Relaxed structures: YAu

The outermost plane of Au on both faces of a (100) film of YAu was replaced by Co, Pd or Ag. The film has 24 atoms in its cell. They relaxed, at the in-plane lattice that an earlier step gave it.

A (100) film of YAu, about 11 Å thick, relaxed in PBEsol:
24
Lattice="10.8445 0 0 0 4.6073 0 0 0 22.231" pbc="T T F"
Au 0.897 1.152 6.549
Au 9.947 3.456 6.549
Y 3.839 1.152 6.664
Y 7.006 3.456 6.664
Au 6.36 1.152 8.277
Y 9.349 1.152 8.339
Y 1.495 3.456 8.339
Au 4.485 3.456 8.277
Au 0.934 1.152 10.175
Y 3.908 1.152 10.225
Y 6.936 3.456 10.225
Au 9.911 3.456 10.175
Y 9.331 1.152 12.006
Y 1.514 3.456 12.006
Au 6.356 1.152 12.056
Au 4.489 3.456 12.056
Y 3.927 1.152 13.892
Y 6.918 3.456 13.892
Au 0.938 1.152 13.954
Au 9.907 3.456 13.954
Y 9.261 1.152 15.567
Y 1.583 3.456 15.567
Au 6.32 1.152 15.682
Au 4.525 3.456 15.682

A (100) film of YAu, about 11 Å thick, with Co for the outermost Au, spin-polarized, relaxed in PBEsol:
24
Lattice="10.8445 0 0 0 4.6073 0 0 0 22.1346" pbc="T T F"
Y 3.38 1.152 6.58
Y 7.464 3.456 6.58
Co 0.548 1.152 6.949
Co 10.297 3.456 6.949
Au 6.342 1.152 7.96
Au 4.503 3.456 7.96
Y 9.392 1.152 8.466
Y 1.453 3.456 8.466
Y 3.94 1.152 9.986
Y 6.904 3.456 9.986
Au 0.949 1.152 10.307
Au 9.895 3.456 10.307
Au 6.371 1.152 11.828
Au 4.473 3.456 11.828
Y 9.363 1.152 12.148
Y 1.482 3.456 12.148
Y 3.97 1.152 13.669
Y 6.875 3.456 13.669
Au 0.919 1.152 14.174
Au 9.925 3.456 14.174
Co 5.97 1.152 15.185
Co 4.875 3.456 15.185
Y 8.803 1.152 15.555
Y 2.042 3.456 15.555

A (100) film of YAu, about 11 Å thick, with Pd for the outermost Au, relaxed in PBEsol:
24
Lattice="10.8445 0 0 0 4.6073 0 0 0 22.1346" pbc="T T F"
Y 3.707 1.152 6.618
Y 7.137 3.456 6.618
Pd 0.902 1.152 6.704
Pd 9.943 3.456 6.704
Au 6.349 1.152 8.169
Au 4.495 3.456 8.169
Y 9.373 1.152 8.287
Y 1.471 3.456 8.287
Y 3.92 1.152 10.146
Y 6.924 3.456 10.146
Au 0.94 1.152 10.164
Au 9.905 3.456 10.164
Au 6.362 1.152 11.971
Y 9.343 1.152 11.989
Y 1.502 3.456 11.989
Au 4.483 3.456 11.971
Y 3.951 1.152 13.847
Y 6.893 3.456 13.847
Au 0.927 1.152 13.966
Au 9.917 3.456 13.966
Pd 6.324 1.152 15.43
Pd 4.521 3.456 15.43
Y 9.13 1.152 15.517
Y 1.715 3.456 15.517

A (100) film of YAu, about 11 Å thick, with Ag for the outermost Au, relaxed in PBEsol:
24
Lattice="10.8445 0 0 0 4.6073 0 0 0 22.1346" pbc="T T F"
Ag 0.817 1.152 6.335
Ag 10.028 3.456 6.335
Y 3.869 1.152 6.649
Y 6.975 3.456 6.649
Au 6.363 1.152 8.255
Y 9.343 1.152 8.294
Y 1.502 3.456 8.294
Au 4.482 3.456 8.255
Au 0.94 1.152 10.089
Au 9.905 3.456 10.089
Y 3.913 1.152 10.201
Y 6.931 3.456 10.201
Y 9.335 1.152 11.933
Y 1.509 3.456 11.933
Au 6.362 1.152 12.046
Au 4.482 3.456 12.046
Y 3.92 1.152 13.84
Y 6.924 3.456 13.84
Au 0.94 1.152 13.88
Au 9.904 3.456 13.88
Y 9.291 1.152 15.486
Y 1.553 3.456 15.486
Ag 6.239 1.152 15.799
Ag 4.605 3.456 15.799
